Relaxed structures: Ag2CuSbS4

In Ag2CuSbS4, every Ag atom was replaced by Na, Au, Hg or Tl. Each began in the structure of Ag2CuSbS4, and the atoms and the lattice relaxed within its symmetry.

Ag2CuSbS4 (I-42m), relaxed in LDA (VASP):
{"group": "I-42m", "cell": {"a": 5.394, "c": 11.584}, "sites": [["Ag", "4d", 0, 0.5, 0.25], ["Cu", "2a", 0, 0, 0], ["S", "8i", 0.2356, 0.2356, 0.8832], ["Sb", "2b", 0, 0, 0.5]]}

Ag2CuSbS4 (I-42m), relaxed in MS-B86bl (VASP):
{"group": "I-42m", "cell": {"a": 5.502, "c": 12.048}, "sites": [["Ag", "4d", 0, 0.5, 0.25], ["Cu", "2a", 0, 0, 0], ["S", "8i", 0.2418, 0.2418, 0.8867], ["Sb", "2b", 0, 0, 0.5]]}

Ag2CuSbS4 (I-42m), relaxed in r2SCAN+SOC (our DFT code):
{"group": "I-42m", "cell": {"a": 5.451, "c": 12.041}, "sites": [["Ag", "4d", 0, 0.5, 0.25], ["Cu", "2a", 0, 0, 0], ["S", "8i", 0.2421, 0.2421, 0.8874], ["Sb", "2b", 0, 0, 0.5]]}

Ag2CuSbS4 (I-42m), relaxed in WC (SIESTA):
{"group": "I-42m", "cell": {"a": 5.454, "c": 11.911}, "sites": [["Ag", "4d", 0, 0.5, 0.25], ["Cu", "2a", 0, 0, 0], ["S", "8i", 0.235, 0.235, 0.8832], ["Sb", "2b", 0, 0, 0.5]]}

Na2CuSbS4 (I-42m), relaxed in r2SCAN+SOC (our DFT code):
{"group": "I-42m", "cell": {"a": 5.47, "c": 13.008}, "sites": [["Cu", "2a", 0, 0, 0], ["Na", "4d", 0, 0.5, 0.25], ["S", "8i", 0.2463, 0.2463, 0.8969], ["Sb", "2b", 0, 0, 0.5]]}

Au2CuSbS4 (I-42m), unstable to distortion according to a learned potential, relaxed in r2SCAN+SOC (our DFT code):
{"group": "I-42m", "cell": {"a": 5.524, "c": 11.538}, "sites": [["Au", "4d", 0, 0.5, 0.25], ["Cu", "2a", 0, 0, 0], ["S", "8i", 0.2342, 0.2342, 0.8808], ["Sb", "2b", 0, 0, 0.5]]}

Au2CuSbS4 (I-42m), unstable to distortion according to a learned potential, relaxed in HSE06 (our DFT code):
{"group": "I-42m", "cell": {"a": 5.523, "c": 11.68}, "sites": [["Au", "4d", 0, 0.5, 0.25], ["Cu", "2a", 0, 0, 0], ["S", "8i", 0.2463, 0.2463, 0.8843], ["Sb", "2b", 0, 0, 0.5]]}

Hg2CuSbS4 (I-42m), unstable to distortion according to a learned potential, relaxed in PBEsol (our DFT code):
{"group": "I-42m", "cell": {"a": 5.827, "c": 11.314}, "sites": [["Cu", "2a", 0, 0, 0], ["Hg", "4d", 0, 0.5, 0.25], ["S", "8i", 0.2215, 0.2215, 0.882], ["Sb", "2b", 0, 0, 0.5]]}

Hg2CuSbS4 (I-42m), unstable to distortion according to a learned potential, relaxed in r2SCAN+SOC (our DFT code):
{"group": "I-42m", "cell": {"a": 5.871, "c": 11.386}, "sites": [["Cu", "2a", 0, 0, 0], ["Hg", "4d", 0, 0.5, 0.25], ["S", "8i", 0.2223, 0.2223, 0.8815], ["Sb", "2b", 0, 0, 0.5]]}

Hg2CuSbS4 (I-42m), unstable to distortion according to a learned potential, relaxed in HSE06 (our DFT code):
{"group": "I-42m", "cell": {"a": 5.852, "c": 11.62}, "sites": [["Cu", "2a", 0, 0, 0], ["Hg", "4d", 0, 0.5, 0.25], ["S", "8i", 0.2272, 0.2272, 0.8802], ["Sb", "2b", 0, 0, 0.5]]}

Tl2CuSbS4 (I-42m), unstable to distortion according to a learned potential, relaxed in PBEsol (our DFT code):
{"group": "I-42m", "cell": {"a": 5.376, "c": 14.831}, "sites": [["Cu", "2a", 0, 0, 0], ["S", "8i", 0.2413, 0.2413, 0.9084], ["Sb", "2b", 0, 0, 0.5], ["Tl", "4d", 0, 0.5, 0.25]]}

Tl2CuSbS4 (I-42m), unstable to distortion according to a learned potential, relaxed in LDA (VASP):
{"group": "I-42m", "cell": {"a": 5.295, "c": 14.724}, "sites": [["Cu", "2a", 0, 0, 0], ["S", "8i", 0.2393, 0.2393, 0.907], ["Sb", "2b", 0, 0, 0.5], ["Tl", "4d", 0, 0.5, 0.25]]}

Tl2CuSbS4 (I-42m), unstable to distortion according to a learned potential, relaxed in MS-B86bl (VASP):
{"group": "I-42m", "cell": {"a": 5.543, "c": 15.031}, "sites": [["Cu", "2a", 0, 0, 0], ["S", "8i", 0.2462, 0.2462, 0.9108], ["Sb", "2b", 0, 0, 0.5], ["Tl", "4d", 0, 0.5, 0.25]]}

Tl2CuSbS4 (I-42m), unstable to distortion according to a learned potential, relaxed in r2SCAN+SOC (our DFT code):
{"group": "I-42m", "cell": {"a": 5.426, "c": 15.013}, "sites": [["Cu", "2a", 0, 0, 0], ["S", "8i", 0.2453, 0.2453, 0.9099], ["Sb", "2b", 0, 0, 0.5], ["Tl", "4d", 0, 0.5, 0.25]]}

Tl2CuSbS4 (I-42m), unstable to distortion according to a learned potential, relaxed in HSE06 (our DFT code):
{"group": "I-42m", "cell": {"a": 5.526, "c": 14.94}, "sites": [["Cu", "2a", 0, 0, 0], ["S", "8i", 0.2481, 0.2481, 0.4103], ["Sb", "2b", 0, 0, 0.5], ["Tl", "4d", 0, 0.5, 0.25]]}

Tl2CuSbS4 (I-42m), unstable to distortion according to a learned potential, relaxed in WC (SIESTA):
{"group": "I-42m", "cell": {"a": 5.408, "c": 14.923}, "sites": [["Cu", "2a", 0, 0, 0], ["S", "8i", 0.2393, 0.2393, 0.9064], ["Sb", "2b", 0, 0, 0.5], ["Tl", "4d", 0, 0.5, 0.25]]}

Au2CuSbS4 (I-42m), held on the lattice of Ag2CuSbS4, relaxed in r2SCAN+SOC (our DFT code):
{"group": "I-42m", "cell": {"a": 5.451, "c": 12.041}, "sites": [["Au", "4d", 0, 0.5, 0.25], ["Cu", "2a", 0, 0, 0], ["S", "8i", 0.2349, 0.2349, 0.8815], ["Sb", "2b", 0, 0, 0.5]]}

Au2CuSbS4 (I-42m), held on the lattice of Ag2CuSbS4, relaxed in HSE06 (our DFT code):
{"group": "I-42m", "cell": {"a": 5.506, "c": 12.021}, "sites": [["Au", "4d", 0, 0.5, 0.25], ["Cu", "2a", 0, 0, 0], ["S", "8i", 0.247, 0.247, 0.8848], ["Sb", "2b", 0, 0, 0.5]]}
